Relaxed structures: SrHfO3

Biaxial strain was applied to SrHfO3 in the (001) plane. Positive strain is tensile. Indices refer to the conventional cell of the ordered crystal (I4/mcm). The atoms and the rest of the lattice relaxed, so that the only stress is the imposed one.

SrHfO3 (I4/mcm), +1.5% biaxial strain in the (001) plane, relaxed in PBE (VASP):
{"group": "I4/mcm", "cell": {"a": 5.865, "c": 8.266}, "sites": [["Hf", "4c", 0, 0, 0], ["O", "4a", 0, 0, 0.25], ["O", "8h", 0.2028, 0.2972, 0.5], ["Sr", "4b", 0, 0.5, 0.25]]}

SrHfO3 (I4/mcm), +3% biaxial strain in the (001) plane, relaxed in PBE (VASP):
{"group": "I4/mcm", "cell": {"a": 5.952, "c": 8.213}, "sites": [["Hf", "4c", 0, 0, 0], ["O", "4a", 0, 0, 0.25], ["O", "8h", 0.2074, 0.2926, 0.5], ["Sr", "4b", 0, 0.5, 0.25]]}

SrHfO3 (I4/mcm), +4.5% biaxial strain in the (001) plane, relaxed in PBE (VASP):
{"group": "I4/mcm", "cell": {"a": 6.039, "c": 8.166}, "sites": [["Hf", "4c", 0, 0, 0], ["O", "4a", 0, 0, 0.25], ["O", "8h", 0.2115, 0.2885, 0.5], ["Sr", "4b", 0, 0.5, 0.25]]}

SrHfO3 (I4/mcm), +4.5% biaxial strain in the (001) plane, other dimensions held, relaxed in PBE (VASP):
{"group": "I4/mcm", "cell": {"a": 6.039, "c": 8.325}, "sites": [["Hf", "4c", 0, 0, 0], ["O", "4a", 0, 0, 0.25], ["O", "8h", 0.212, 0.288, 0.5], ["Sr", "4b", 0, 0.5, 0.25]]}
